Relaxed structures: Rb3MnO4

Hydrostatic pressure was applied to Rb3MnO4. The atoms and the lattice relaxed at each pressure.

Rb3MnO4 (I-42m), at 0.5 GPa, spin-polarized, relaxed in HSE06 (VASP):
{"group": "I-42m", "cell": {"a": 6.769, "c": 7.27}, "sites": [["Mn", "2b", 0, 0, 0.5], ["O", "8i", 0.1446, 0.1446, 0.3668], ["Rb", "2a", 0, 0, 0], ["Rb", "4d", 0, 0.5, 0.25]]}

Rb3MnO4 (I-42m), at 0.5 GPa, spin-polarized, relaxed in PBEsol (Quantum ESPRESSO):
{"group": "I-42m", "cell": {"a": 6.706, "c": 7.145}, "sites": [["Mn", "2b", 0, 0, 0.5], ["O", "8i", 0.147, 0.147, 0.3643], ["Rb", "2a", 0, 0, 0], ["Rb", "4d", 0, 0.5, 0.25]]}

Rb3MnO4 (I-42m), at 0.5 GPa, spin-polarized, relaxed in r2SCAN (VASP):
{"group": "I-42m", "cell": {"a": 6.752, "c": 7.194}, "sites": [["Mn", "2b", 0, 0, 0.5], ["O", "8i", 0.1465, 0.1465, 0.3655], ["Rb", "2a", 0, 0, 0], ["Rb", "4d", 0, 0.5, 0.25]]}

Rb3MnO4 (I-42m), at 1 GPa, spin-polarized, relaxed in HSE06 (VASP):
{"group": "I-42m", "cell": {"a": 6.742, "c": 7.224}, "sites": [["Mn", "2b", 0, 0, 0.5], ["O", "8i", 0.1452, 0.1452, 0.3664], ["Rb", "2a", 0, 0, 0], ["Rb", "4d", 0, 0.5, 0.25]]}

Rb3MnO4 (I-42m), at 1 GPa, spin-polarized, relaxed in PBEsol (Quantum ESPRESSO):
{"group": "I-42m", "cell": {"a": 6.68, "c": 7.101}, "sites": [["Mn", "2b", 0, 0, 0.5], ["O", "8i", 0.1477, 0.1477, 0.3639], ["Rb", "2a", 0, 0, 0], ["Rb", "4d", 0, 0.5, 0.25]]}

Rb3MnO4 (I-42m), at 1 GPa, spin-polarized, relaxed in r2SCAN (VASP):
{"group": "I-42m", "cell": {"a": 6.725, "c": 7.153}, "sites": [["Mn", "2b", 0, 0, 0.5], ["O", "8i", 0.1471, 0.1471, 0.3651], ["Rb", "2a", 0, 0, 0], ["Rb", "4d", 0, 0.5, 0.25]]}

Rb3MnO4 (I-42m), at 2 GPa, spin-polarized, relaxed in HSE06 (VASP):
{"group": "I-42m", "cell": {"a": 6.693, "c": 7.142}, "sites": [["Mn", "2b", 0, 0, 0.5], ["O", "8i", 0.1463, 0.1463, 0.3656], ["Rb", "2a", 0, 0, 0], ["Rb", "4d", 0, 0.5, 0.25]]}

Rb3MnO4 (I-42m), at 2 GPa, spin-polarized, relaxed in PBEsol (Quantum ESPRESSO):
{"group": "I-42m", "cell": {"a": 6.633, "c": 7.021}, "sites": [["Mn", "2b", 0, 0, 0.5], ["O", "8i", 0.1489, 0.1489, 0.3633], ["Rb", "2a", 0, 0, 0], ["Rb", "4d", 0, 0.5, 0.25]]}

Rb3MnO4 (I-42m), at 2 GPa, spin-polarized, relaxed in r2SCAN (VASP):
{"group": "I-42m", "cell": {"a": 6.679, "c": 7.078}, "sites": [["Mn", "2b", 0, 0, 0.5], ["O", "8i", 0.1483, 0.1483, 0.3646], ["Rb", "2a", 0, 0, 0], ["Rb", "4d", 0, 0.5, 0.25]]}
